Relaxed structures: Sc2HfCu

The outermost plane of Cu on both faces of a (110) film of Sc2HfCu was replaced by Mn, Ag or Au. The film has 16 atoms in its cell. They relaxed, at the in-plane lattice that an earlier step gave it.

A (110) film of Sc2HfCu, about 9 Å thick (on the ordered crystal's own axes), relaxed in PBEsol:
16
Lattice="7.8586 0 0 0 4.4361 0 0 0 19.6511" pbc="T T F"
Sc 2.229 2.218 6.508
Sc 5.63 2.218 6.508
Hf 0 0 6.71
Cu 3.929 0 6.718
Cu 3.929 2.218 8.529
Hf 0 2.218 8.623
Sc 2.218 0 8.711
Sc 5.64 0 8.711
Sc 2.218 2.218 10.94
Sc 5.64 2.218 10.94
Hf 0 0 11.028
Cu 3.929 0 11.122
Hf 0 2.218 12.941
Cu 3.929 2.218 12.933
Sc 2.229 0 13.143
Sc 5.63 0 13.143

A (110) film of Sc2HfCu, about 9 Å thick (on the ordered crystal's own axes), with Mn for the outermost Cu, spin-polarized, relaxed in PBEsol:
16
Lattice="7.8586 0 0 0 4.4361 0 0 0 19.6343" pbc="T T F"
Mn 3.929 0 6.499
Sc 2.21 2.218 6.47
Sc 5.649 2.218 6.47
Hf 0 0 6.715
Cu 3.929 2.218 8.492
Hf 0 2.218 8.639
Sc 2.251 0 8.695
Sc 5.608 0 8.695
Sc 2.251 2.218 10.939
Sc 5.608 2.218 10.939
Hf 0 0 10.996
Cu 3.929 0 11.142
Hf 0 2.218 12.919
Mn 3.929 2.218 13.135
Sc 2.21 0 13.164
Sc 5.649 0 13.164

A (110) film of Sc2HfCu, about 9 Å thick (on the ordered crystal's own axes), with Ag for the outermost Cu, relaxed in PBEsol:
16
Lattice="7.8586 0 0 0 4.4361 0 0 0 19.6343" pbc="T T F"
Ag 3.929 0 6.475
Sc 2.14 2.218 6.478
Sc 5.719 2.218 6.478
Hf 0 0 6.725
Cu 3.929 2.218 8.523
Hf 0 2.218 8.64
Sc 2.22 0 8.712
Sc 5.639 0 8.712
Sc 2.22 2.218 10.922
Sc 5.639 2.218 10.922
Hf 0 0 10.994
Cu 3.929 0 11.111
Hf 0 2.218 12.909
Sc 2.14 0 13.156
Sc 5.719 0 13.156
Ag 3.929 2.218 13.159

A (110) film of Sc2HfCu, about 9 Å thick (on the ordered crystal's own axes), with Au for the outermost Cu, relaxed in PBEsol:
16
Lattice="7.8586 0 0 0 4.4361 0 0 0 19.6343" pbc="T T F"
Sc 2.212 2.218 6.467
Sc 5.647 2.218 6.467
Au 3.929 0 6.578
Hf 0 0 6.668
Hf 0 2.218 8.589
Cu 3.929 2.218 8.618
Sc 2.189 0 8.71
Sc 5.67 0 8.71
Sc 2.189 2.218 10.924
Sc 5.67 2.218 10.924
Hf 0 0 11.046
Cu 3.929 0 11.016
Hf 0 2.218 12.966
Au 3.929 2.218 13.056
Sc 2.212 0 13.167
Sc 5.647 0 13.167
